Relaxed structures: Ag2In2SeS3

Biaxial strain was applied to Ag2In2SeS3 in the (001) plane. Positive strain is tensile. Indices refer to the conventional cell of the ordered crystal (C2). The atoms and the rest of the lattice relaxed, so that the only stress is the imposed one.

Ag2In2SeS3 (C2), relaxed in HSE12 (our DFT code):
{"group": "C2", "cell": {"a": 12.888, "b": 5.942, "c": 6.005, "beta": 117.37}, "sites": [["Ag", "4c", 0.1323, 0.1169, 0.3684], ["In", "4c", 0.126, 0.6313, 0.8797], ["S", "2a", 0, 0.8618, 0], ["S", "4c", 0.2491, 0.8804, 0.7688], ["Se", "2b", 0, 0.381, 0.5]]}

Ag2In2SeS3 (C2), relaxed in LDA (CP2K):
{"group": "C2", "cell": {"a": 12.779, "b": 5.783, "c": 5.84, "beta": 116.82}, "sites": [["Ag", "4c", 0.1329, 0.1164, 0.366], ["In", "4c", 0.1256, 0.6313, 0.8783], ["S", "2a", 0, 0.875, 0], ["S", "4c", 0.2488, 0.8817, 0.7554], ["Se", "2b", 0, 0.3661, 0.5]]}

Ag2In2SeS3 (C2), +0.5% biaxial strain in the (001) plane, relaxed in HSE06 (our DFT code):
{"group": "C2", "cell": {"a": 12.986, "b": 5.975, "c": 5.971, "beta": 117.33}, "sites": [["Ag", "4c", 0.1318, 0.8682, 0.8666], ["In", "4c", 0.1263, 0.3813, 0.3802], ["S", "2b", 0, 0.6112, 0.5], ["S", "4c", 0.2487, 0.6299, 0.2668], ["Se", "2a", 0, 0.1297, 0]]}

Ag2In2SeS3 (C2), +0.5% biaxial strain in the (001) plane, relaxed in PBEsol (our DFT code):
{"group": "C2", "cell": {"a": 12.926, "b": 5.861, "c": 5.856, "beta": 116.92}, "sites": [["Ag", "4c", 0.1328, 0.8676, 0.8646], ["In", "4c", 0.1259, 0.3815, 0.379], ["S", "2b", 0, 0.6219, 0.5], ["S", "4c", 0.2485, 0.631, 0.2562], ["Se", "2a", 0, 0.1179, 0]]}

Ag2In2SeS3 (C2), +0.5% biaxial strain in the (001) plane, relaxed in r2SCAN (our DFT code):
{"group": "C2", "cell": {"a": 12.962, "b": 5.946, "c": 5.958, "beta": 117.31}, "sites": [["Ag", "4c", 0.1332, 0.1181, 0.3646], ["In", "4c", 0.1258, 0.6309, 0.8788], ["S", "2a", 0, 0.8643, 0], ["S", "4c", 0.2481, 0.8815, 0.7635], ["Se", "2b", 0, 0.3746, 0.5]]}

Ag2In2SeS3 (C2), +0.5% biaxial strain in the (001) plane, relaxed in HSE12 (our DFT code):
{"group": "C2", "cell": {"a": 12.951, "b": 5.971, "c": 5.97, "beta": 117.39}, "sites": [["Ag", "4c", 0.1316, 0.8683, 0.8669], ["In", "4c", 0.1263, 0.3814, 0.3804], ["S", "2b", 0, 0.6101, 0.5], ["S", "4c", 0.2488, 0.6297, 0.2681], ["Se", "2a", 0, 0.1311, 0]]}

Ag2In2SeS3 (C2), +0.5% biaxial strain in the (001) plane, relaxed in LDA (CP2K):
{"group": "C2", "cell": {"a": 12.844, "b": 5.812, "c": 5.803, "beta": 116.84}, "sites": [["Ag", "4c", 0.1323, 0.8678, 0.8651], ["In", "4c", 0.126, 0.3815, 0.3791], ["S", "2b", 0, 0.6235, 0.5], ["S", "4c", 0.2486, 0.6308, 0.2545], ["Se", "2a", 0, 0.1162, 0]]}

Ag2In2SeS3 (C2), +1% biaxial strain in the (001) plane, relaxed in HSE06 (our DFT code):
{"group": "C2", "cell": {"a": 12.997, "b": 6.005, "c": 5.937, "beta": 116.89}, "sites": [["Ag", "4c", 0.1311, 0.8804, 0.8971], ["In", "4c", 0.1267, 0.3686, 0.3724], ["S", "2a", 0, 0.1404, 0], ["S", "4c", 0.2484, 0.1207, 0.7306], ["Se", "2b", 0, 0.6202, 0.5]]}

Ag2In2SeS3 (C2), +1% biaxial strain in the (001) plane, relaxed in PBEsol (our DFT code):
{"group": "C2", "cell": {"a": 12.931, "b": 5.89, "c": 5.818, "beta": 116.41}, "sites": [["Ag", "4c", 0.1322, 0.8809, 0.9009], ["In", "4c", 0.1263, 0.3684, 0.3727], ["S", "2a", 0, 0.1296, 0], ["S", "4c", 0.2482, 0.1199, 0.741], ["Se", "2b", 0, 0.632, 0.5]]}

Ag2In2SeS3 (C2), +1% biaxial strain in the (001) plane, relaxed in r2SCAN (our DFT code):
{"group": "C2", "cell": {"a": 12.971, "b": 5.975, "c": 5.92, "beta": 116.86}, "sites": [["Ag", "4c", 0.1325, 0.8802, 0.9024], ["In", "4c", 0.1262, 0.3691, 0.373], ["S", "2a", 0, 0.1376, 0], ["S", "4c", 0.2476, 0.1191, 0.7328], ["Se", "2b", 0, 0.6256, 0.5]]}

Ag2In2SeS3 (C2), +1% biaxial strain in the (001) plane, relaxed in HSE12 (our DFT code):
{"group": "C2", "cell": {"a": 12.965, "b": 6.001, "c": 5.935, "beta": 116.97}, "sites": [["Ag", "4c", 0.131, 0.8804, 0.8964], ["In", "4c", 0.1267, 0.3686, 0.3723], ["S", "2a", 0, 0.1415, 0], ["S", "4c", 0.2484, 0.1209, 0.7295], ["Se", "2b", 0, 0.6188, 0.5]]}

Ag2In2SeS3 (C2), +1% biaxial strain in the (001) plane, relaxed in LDA (CP2K):
{"group": "C2", "cell": {"a": 12.849, "b": 5.841, "c": 5.766, "beta": 116.34}, "sites": [["Ag", "4c", 0.1318, 0.8808, 0.8994], ["In", "4c", 0.1263, 0.3683, 0.3727], ["S", "2a", 0, 0.1279, 0], ["S", "4c", 0.2483, 0.1201, 0.7429], ["Se", "2b", 0, 0.6336, 0.5]]}

Ag2In2SeS3 (C2), +1.5% biaxial strain in the (001) plane, relaxed in HSE06 (our DFT code):
{"group": "C2", "cell": {"a": 13.001, "b": 6.034, "c": 5.902, "beta": 116.38}, "sites": [["Ag", "4c", 0.1305, 0.879, 0.8972], ["In", "4c", 0.127, 0.3686, 0.3724], ["S", "2a", 0, 0.1421, 0], ["S", "4c", 0.248, 0.1213, 0.7307], ["Se", "2b", 0, 0.6201, 0.5]]}

Ag2In2SeS3 (C2), +1.5% biaxial strain in the (001) plane, relaxed in PBEsol (our DFT code):
{"group": "C2", "cell": {"a": 12.934, "b": 5.919, "c": 5.78, "beta": 115.87}, "sites": [["Ag", "4c", 0.1316, 0.8796, 0.9008], ["In", "4c", 0.1266, 0.3682, 0.3726], ["S", "2a", 0, 0.131, 0], ["S", "4c", 0.2479, 0.1207, 0.7413], ["Se", "2b", 0, 0.6319, 0.5]]}

Ag2In2SeS3 (C2), +1.5% biaxial strain in the (001) plane, relaxed in r2SCAN (our DFT code):
{"group": "C2", "cell": {"a": 12.971, "b": 6.005, "c": 5.881, "beta": 116.31}, "sites": [["Ag", "4c", 0.1317, 0.8785, 0.9029], ["In", "4c", 0.1266, 0.3692, 0.373], ["S", "2a", 0, 0.1395, 0], ["S", "4c", 0.2471, 0.1197, 0.7329], ["Se", "2b", 0, 0.6257, 0.5]]}

Ag2In2SeS3 (C2), +1.5% biaxial strain in the (001) plane, relaxed in HSE12 (our DFT code):
{"group": "C2", "cell": {"a": 12.969, "b": 6.031, "c": 5.9, "beta": 116.46}, "sites": [["Ag", "4c", 0.1303, 0.8791, 0.8965], ["In", "4c", 0.127, 0.3685, 0.3723], ["S", "2a", 0, 0.1431, 0], ["S", "4c", 0.2481, 0.1215, 0.7295], ["Se", "2b", 0, 0.6187, 0.5]]}

Ag2In2SeS3 (C2), +1.5% biaxial strain in the (001) plane, relaxed in LDA (CP2K):
{"group": "C2", "cell": {"a": 12.851, "b": 5.87, "c": 5.728, "beta": 115.79}, "sites": [["Ag", "4c", 0.1312, 0.8795, 0.8992], ["In", "4c", 0.1266, 0.3681, 0.3726], ["S", "2a", 0, 0.1293, 0], ["S", "4c", 0.2481, 0.121, 0.7433], ["Se", "2b", 0, 0.6335, 0.5]]}

Ag2In2SeS3 (C2), +1.5% biaxial strain in the (001) plane, other dimensions held, relaxed in HSE06 (our DFT code):
{"group": "C2", "cell": {"a": 13.058, "b": 6.034, "c": 6.025, "beta": 117.17}, "sites": [["Ag", "4c", 0.1312, 0.8804, 0.8961], ["In", "4c", 0.1265, 0.3685, 0.3719], ["S", "2a", 0, 0.1416, 0], ["S", "4c", 0.2485, 0.1212, 0.7286], ["Se", "2b", 0, 0.6182, 0.5]]}

Ag2In2SeS3 (C2), +1.5% biaxial strain in the (001) plane, other dimensions held, relaxed in PBEsol (our DFT code):
{"group": "C2", "cell": {"a": 12.994, "b": 5.919, "c": 5.911, "beta": 116.72}, "sites": [["Ag", "4c", 0.1323, 0.8815, 0.8989], ["In", "4c", 0.1261, 0.368, 0.372], ["S", "2a", 0, 0.1296, 0], ["S", "4c", 0.2486, 0.1208, 0.7399], ["Se", "2b", 0, 0.63, 0.5]]}

Ag2In2SeS3 (C2), +1.5% biaxial strain in the (001) plane, other dimensions held, relaxed in r2SCAN (our DFT code):
{"group": "C2", "cell": {"a": 13.036, "b": 6.005, "c": 6.015, "beta": 117.18}, "sites": [["Ag", "4c", 0.1327, 0.1309, 0.4], ["In", "4c", 0.1261, 0.6186, 0.8721], ["S", "2b", 0, 0.3878, 0.5], ["S", "4c", 0.2482, 0.3702, 0.2314], ["Se", "2a", 0, 0.8729, 0]]}

Ag2In2SeS3 (C2), +1.5% biaxial strain in the (001) plane, other dimensions held, relaxed in HSE12 (our DFT code):
{"group": "C2", "cell": {"a": 13.026, "b": 6.031, "c": 6.024, "beta": 117.25}, "sites": [["Ag", "4c", 0.131, 0.8805, 0.8951], ["In", "4c", 0.1266, 0.3684, 0.3719], ["S", "2a", 0, 0.1426, 0], ["S", "4c", 0.2487, 0.1214, 0.7276], ["Se", "2b", 0, 0.6167, 0.5]]}

Ag2In2SeS3 (C2), +1.5% biaxial strain in the (001) plane, other dimensions held, relaxed in LDA (CP2K):
{"group": "C2", "cell": {"a": 12.914, "b": 5.87, "c": 5.858, "beta": 116.66}, "sites": [["Ag", "4c", 0.1318, 0.8813, 0.8972], ["In", "4c", 0.1262, 0.3679, 0.3719], ["S", "2a", 0, 0.1277, 0], ["S", "4c", 0.2487, 0.1211, 0.7421], ["Se", "2b", 0, 0.6317, 0.5]]}
